Relaxed structures: YAl3N4

In YAl3N4, every Al atom was replaced by Ga or In. Each began in the structure of YAl3N4, and the atoms and the lattice relaxed within its symmetry.

YGa3N4 (Cmmm), unstable to distortion according to a learned potential, relaxed in PBE (Quantum ESPRESSO):
{"group": "Cmmm", "cell": {"a": 6.334, "b": 8.712, "c": 3.218}, "sites": [["Ga", "2a", 0, 0, 0], ["Ga", "4f", 0.25, 0.25, 0.5], ["N", "4h", 0.234, 0, 0.5], ["N", "4i", 0, 0.2347, 0], ["Y", "2b", 0, 0.5, 0]]}

YGa3N4 (Cmmm), held on the lattice of YAl3N4, relaxed in PBE (Quantum ESPRESSO):
{"group": "Cmmm", "cell": {"a": 6.147, "b": 8.58, "c": 3.085}, "sites": [["Ga", "2a", 0, 0, 0], ["Ga", "4f", 0.25, 0.25, 0.5], ["N", "4h", 0.2307, 0, 0.5], ["N", "4i", 0, 0.2363, 0], ["Y", "2b", 0, 0.5, 0]]}
